Crystal record: Na6H2Cl3F (Cm)

Na6H2Cl3F was modelled from Na3HF2 (P-3m1) by replacing 75% of the F by Cl in an ordered pattern.

How was it computed?
HSE06: hybrid DFT, gave the structure
r2SCAN: meta-GGA DFT, relaxed for itself
SevenNet-l3i5: machine-learned potential, relaxed for itself

Computing times, on virtual CPUs of a shared AMD EPYC server
Method | k-points | One run
HSE06 | 8×8×8 | 78 s on 16 CPUs
r2SCAN | 8×8×8 | 3.6 min on 1 CPU
r2SCAN+D3(BJ) | 8×8×8 | 2.1 min on 4 CPUs
HSEsol | 5×5×5 | 85 s on 4 CPUs
SevenNet-l3i5 | n/a | under 1 s on 1 CPU
One run is the wall time to compute the 12-atom cell from scratch, at fixed geometry with those k-points, plus any analysis of its bands, orbitals and charges, which differs between methods. Semilocal runs correct the energies, forces and stresses of HSEsol for a coarse k-mesh, and a single run's time leaves them out.

Where are the atoms?
The crystal is monoclinic, Cm (No. 8), with a = 19.181 Å, b = 3.697 Å, c = 6.589 Å, β = 109.4°. Its sites are H 2a (0.7592, 0, 0.776), 2a (0.2495, 0, 0.219); Cl 2a (0.0905, 0, 0.416), 2a (0.5797, 0, 0.911), 2a (0.9065, 0, 0.576); F 2a (0.4128, 0, 0.084); Na 2a (0.9881, 0, 0.010), 2a (0.4940, 0, 0.471), 2a (0.3303, 0, 0.723), 2a (0.8307, 0, 0.148), 2a (0.6831, 0, 0.320), 2a (0.1755, 0, 0.847).

What is known of its stability?
At 0 K, PBEsol in a DFT program finds no imaginary vibration at the zone centre. Its HSE06 energy of mixing from Na3HF2 and Na3HCl2 in the P-3m1 structure is +30 meV/atom.

What does the calculation predict?
Property | Method and value
Band gap (eV) | HSE06 gives 4.76, r2SCAN gives 4.27
Formation energy (eV/atom) | HSE06 gives −1.460, r2SCAN gives −1.578, SevenNet-l3i5 gives −1.381
Volume per atom (Å³) | HSE06 gives 18.36, r2SCAN gives 17.97, SevenNet-l3i5 gives 18.87
Bulk modulus (GPa) | SevenNet-l3i5 gives 22
Harmonic-mean electron mass (m_e) | r2SCAN gives 0.509
Shear modulus (GPa) | SevenNet-l3i5 gives 13

In HSE06 the gap is indirect.